Relaxed structures: AgInTe2

In AgInTe2, one In atom in 8 was replaced by Si or Ga. All runs used one cell of 32 atoms, in which the atoms and the lattice relaxed.

AgInTe2 (P-4m2), relaxed in LDA (VASP):
{"group": "P-4m2", "cell": {"a": 4.48, "c": 6.386}, "sites": [["Ag", "1a", 0, 0, 0], ["In", "1c", 0.5, 0.5, 0.5], ["Te", "2g", 0, 0.5, 0.7629]]}

AgInTe2 (P-4m2), relaxed in r2SCAN-L (VASP):
{"group": "P-4m2", "cell": {"a": 4.554, "c": 6.638}, "sites": [["Ag", "1a", 0, 0, 0], ["In", "1c", 0.5, 0.5, 0.5], ["Te", "2g", 0, 0.5, 0.7546]]}

AgInTe2 (P-4m2), relaxed in r2SCAN+SOC (our DFT code):
{"group": "P-4m2", "cell": {"a": 4.546, "c": 6.594}, "sites": [["Ag", "1a", 0, 0, 0], ["In", "1c", 0.5, 0.5, 0.5], ["Te", "2g", 0, 0.5, 0.7561]]}

AgInTe2 (P-4m2), relaxed in N12-SX (VASP):
{"group": "P-4m2", "cell": {"a": 4.546, "c": 6.58}, "sites": [["Ag", "1a", 0, 0, 0], ["In", "1c", 0.5, 0.5, 0.5], ["Te", "2g", 0, 0.5, 0.7555]]}

AgInTe2 (P-4m2), relaxed in HSE06 (VASP):
{"group": "P-4m2", "cell": {"a": 4.537, "c": 6.609}, "sites": [["Ag", "1a", 0, 0, 0], ["In", "1c", 0.5, 0.5, 0.5], ["Te", "2g", 0, 0.5, 0.7538]]}

Si substituting for In in AgInTe2 (P-4m2), 1 in 8, relaxed in r2SCAN (our DFT code):
{"group": "I-42m", "cell": {"a": 12.864, "c": 13.045}, "sites": [["Ag", "16j", 0.0004, 0.2462, 0.7529], ["In", "2b", 0, 0, 0.5], ["In", "4c", 0, 0.5, 0], ["In", "8i", 0.2488, 0.2488, 0.0024], ["Si", "2a", 0, 0, 0], ["Te", "8i", 0.1151, 0.1151, 0.8818], ["Te", "8i", 0.1262, 0.1262, 0.3722], ["Te", "16j", 0.1241, 0.3744, 0.6308]]}

Si substituting for In in AgInTe2 (P-4m2), 1 in 8, relaxed in PBEsol (our DFT code):
{"group": "I-42m", "cell": {"a": 12.796, "c": 12.766}, "sites": [["Ag", "16j", 0.0002, 0.2463, 0.7536], ["In", "2b", 0, 0, 0.5], ["In", "4c", 0, 0.5, 0], ["In", "8i", 0.249, 0.249, 0.0023], ["Si", "2a", 0, 0, 0], ["Te", "8i", 0.1154, 0.1154, 0.8792], ["Te", "8i", 0.1261, 0.1261, 0.3694], ["Te", "16j", 0.1239, 0.374, 0.6335]]}

Si substituting for In in AgInTe2 (P-4m2), 1 in 8, relaxed in LDA (VASP):
{"group": "I-42m", "cell": {"a": 12.686, "c": 12.609}, "sites": [["Ag", "16j", 0.0003, 0.2466, 0.7537], ["In", "2b", 0, 0, 0.5], ["In", "4c", 0, 0.5, 0], ["In", "8i", 0.2493, 0.2493, 0.002], ["Si", "2a", 0, 0, 0], ["Te", "8i", 0.1162, 0.1162, 0.8781], ["Te", "8i", 0.1258, 0.1258, 0.3685], ["Te", "16j", 0.1239, 0.3738, 0.634]]}

Si substituting for In in AgInTe2 (P-4m2), 1 in 8, relaxed in r2SCAN-L (VASP):
{"group": "I-42m", "cell": {"a": 12.891, "c": 13.135}, "sites": [["Ag", "16j", 0.0009, 0.2463, 0.7531], ["In", "2b", 0, 0, 0.5], ["In", "4c", 0, 0.5, 0], ["In", "8i", 0.2492, 0.2492, 0.002], ["Si", "2a", 0, 0, 0], ["Te", "8i", 0.1149, 0.1149, 0.8828], ["Te", "8i", 0.1259, 0.1259, 0.3723], ["Te", "16j", 0.1242, 0.3744, 0.6301]]}

Si substituting for In in AgInTe2 (P-4m2), 1 in 8, relaxed in r2SCAN+SOC (our DFT code):
{"group": "I-42m", "cell": {"a": 12.869, "c": 13.043}, "sites": [["Ag", "16j", 0.0004, 0.2463, 0.753], ["In", "2b", 0, 0, 0.5], ["In", "4c", 0, 0.5, 0], ["In", "8i", 0.2489, 0.2489, 0.0024], ["Si", "2a", 0, 0, 0], ["Te", "8i", 0.1153, 0.1153, 0.8817], ["Te", "8i", 0.1261, 0.1261, 0.372], ["Te", "16j", 0.1241, 0.3743, 0.6309]]}

Si substituting for In in AgInTe2 (P-4m2), 1 in 8, relaxed in HSE06 (VASP):
{"group": "I-42m", "cell": {"a": 12.844, "c": 13.079}, "sites": [["Ag", "16j", 0, 0.2464, 0.7527], ["In", "2b", 0, 0, 0.5], ["In", "4c", 0, 0.5, 0], ["In", "8i", 0.2488, 0.2488, 0.0026], ["Si", "2a", 0, 0, 0], ["Te", "8i", 0.1149, 0.1149, 0.8829], ["Te", "8i", 0.1262, 0.1262, 0.3731], ["Te", "16j", 0.1241, 0.3744, 0.6298]]}

Ga substituting for In in AgInTe2 (P-4m2), 1 in 8, relaxed in r2SCAN (our DFT code):
{"group": "I-42m", "cell": {"a": 12.779, "c": 13.171}, "sites": [["Ag", "16j", 0.0007, 0.2472, 0.7522], ["Ga", "2a", 0, 0, 0], ["In", "2b", 0, 0, 0.5], ["In", "4c", 0, 0.5, 0], ["In", "8i", 0.2474, 0.2474, 0.0009], ["Te", "8i", 0.118, 0.118, 0.8784], ["Te", "8i", 0.1265, 0.1265, 0.3729], ["Te", "16j", 0.1244, 0.3745, 0.6293]]}

Ga substituting for In in AgInTe2 (P-4m2), 1 in 8, relaxed in PBEsol (our DFT code):
{"group": "I-42m", "cell": {"a": 12.722, "c": 12.899}, "sites": [["Ag", "16j", 0.0006, 0.2475, 0.7524], ["Ga", "2a", 0, 0, 0], ["In", "2b", 0, 0, 0.5], ["In", "4c", 0, 0.5, 0], ["In", "8i", 0.2477, 0.2477, 0.0006], ["Te", "8i", 0.1183, 0.1183, 0.8757], ["Te", "8i", 0.1263, 0.1263, 0.37], ["Te", "16j", 0.1244, 0.3743, 0.6319]]}

Ga substituting for In in AgInTe2 (P-4m2), 1 in 8, relaxed in LDA (VASP):
{"group": "I-42m", "cell": {"a": 12.608, "c": 12.742}, "sites": [["Ag", "16j", 0.0007, 0.2475, 0.7524], ["Ga", "2a", 0, 0, 0], ["In", "2b", 0, 0, 0.5], ["In", "4c", 0, 0.5, 0], ["In", "8i", 0.2478, 0.2478, 0.0005], ["Te", "8i", 0.1183, 0.1183, 0.8751], ["Te", "8i", 0.1262, 0.1262, 0.3692], ["Te", "16j", 0.1244, 0.3743, 0.6326]]}

Ga substituting for In in AgInTe2 (P-4m2), 1 in 8, relaxed in r2SCAN-L (VASP):
{"group": "I-42m", "cell": {"a": 12.801, "c": 13.267}, "sites": [["Ag", "16j", 0.0009, 0.2471, 0.7523], ["Ga", "2a", 0, 0, 0], ["In", "2b", 0, 0, 0.5], ["In", "4c", 0, 0.5, 0], ["In", "8i", 0.2474, 0.2474, 0.0011], ["Te", "8i", 0.1179, 0.1179, 0.8793], ["Te", "8i", 0.1266, 0.1266, 0.3737], ["Te", "16j", 0.1244, 0.3746, 0.6286]]}

Ga substituting for In in AgInTe2 (P-4m2), 1 in 8, relaxed in r2SCAN+SOC (our DFT code):
{"group": "I-42m", "cell": {"a": 12.787, "c": 13.167}, "sites": [["Ag", "16j", 0.0007, 0.2472, 0.7522], ["Ga", "2a", 0, 0, 0], ["In", "2b", 0, 0, 0.5], ["In", "4c", 0, 0.5, 0], ["In", "8i", 0.2475, 0.2475, 0.0008], ["Te", "8i", 0.118, 0.118, 0.8784], ["Te", "8i", 0.1264, 0.1264, 0.3728], ["Te", "16j", 0.1244, 0.3745, 0.6293]]}

Ga substituting for In in AgInTe2 (P-4m2), 1 in 8, relaxed in N12-SX (VASP):
{"group": "I-42m", "cell": {"a": 12.789, "c": 13.139}, "sites": [["Ag", "16j", 0.0005, 0.2474, 0.7522], ["Ga", "2a", 0, 0, 0], ["In", "2b", 0, 0, 0.5], ["In", "4c", 0, 0.5, 0], ["In", "8i", 0.2476, 0.2476, 0.0008], ["Te", "8i", 0.1182, 0.1182, 0.8785], ["Te", "8i", 0.1263, 0.1263, 0.373], ["Te", "16j", 0.1244, 0.3744, 0.6289]]}

Ga substituting for In in AgInTe2 (P-4m2), 1 in 8, relaxed in HSE06 (VASP):
{"group": "I-42m", "cell": {"a": 12.762, "c": 13.198}, "sites": [["Ag", "16j", 0.0006, 0.2473, 0.7521], ["Ga", "2a", 0, 0, 0], ["In", "2b", 0, 0, 0.5], ["In", "4c", 0, 0.5, 0], ["In", "8i", 0.2475, 0.2475, 0.0008], ["Te", "8i", 0.1183, 0.1183, 0.8792], ["Te", "8i", 0.1264, 0.1264, 0.3739], ["Te", "16j", 0.1245, 0.3745, 0.6281]]}
